Crystal record: Pt2S3Te (P3m1)

The starting structure is that of PtS2 (P-3m1), with 1/4 of the S replaced by Te in one ordered arrangement.

Method
We optimised the atoms and lattice with plane-wave r2SCAN+D3(BJ) in our DFT code, keeping the symmetry. For comparison we relaxed it with the hybrid HSE06+D3(BJ) (our DFT code) and rVV10 (our DFT code).

Computing times, on virtual CPUs of a shared Intel Xeon server
Method | k-points | One run
r2SCAN+D3(BJ) (our DFT code) | 12×12×4 | 2.7 min on 1 CPU
r2SCAN+D3(BJ) (VASP) | 12×12×4 | not given
rVV10 (our DFT code) | 12×12×4 | 1.7 min on 1 CPU
r2SCAN+rVV10 (VASP) | 12×12×4 | not given
HSE06+D3(BJ) (our DFT code) | 10×10×3 | 2.3 min on 4 CPUs
One run is the wall time to compute the 6-atom cell from scratch, at fixed geometry with those k-points, plus any analysis of its bands, orbitals and charges, which differs between methods.

The formation energy's elemental references include the S8 molecule. HSE06+D3(BJ) (our DFT code): In tests on layered crystals, this functional made a layer's own lattice about 1% too small, and put the layers about 3% too close. HSE06+D3(BJ) tends to make a metal's bands too wide and its moments too large, so a GGA is often nearer to measurement. The density of states is a broadened average over interpolated bands, and can be 20% or more from the value at the Fermi level itself.

Properties
Property | Method and value
Formation energy (eV/atom) | r2SCAN+D3(BJ) gives −0.430, HSE06+D3(BJ) gives −0.462, rVV10 gives −0.378
Volume per atom (Å³) | r2SCAN+D3(BJ) gives 20.02, HSE06+D3(BJ) gives 18.12, rVV10 gives 20.74
Bulk modulus (GPa) | r2SCAN+D3(BJ) gives 47, rVV10 gives 52
Density of states at E_F (states/eV per atom) | r2SCAN+D3(BJ) gives 0.13, HSE06+D3(BJ) gives 0.10, rVV10 gives 0.23
Shear modulus (GPa) | r2SCAN+D3(BJ) gives 32, rVV10 gives 31
Highest phonon at Γ (cm⁻¹) | rVV10 gives 304

It has no band gap in r2SCAN+D3(BJ), and the states at the Fermi level are mainly S p and Pt d. It has none in HSE06+D3(BJ) either.

Stability
At 0 K, rVV10 finds no imaginary vibration at the zone centre.

Structure
The crystal is trigonal (P3m1). Its primitive cell in extended XYZ format, in Å:
6
Lattice="3.669 0 0 -1.8345 3.1775 0 0 0 10.3036" pbc="T T T"
S 1.835 1.059 4.155
S 1.835 1.059 8.813
S 0 2.118 6.485
Te 0 2.118 1.247
Pt 0 0 10.043
Pt 0 0 5.319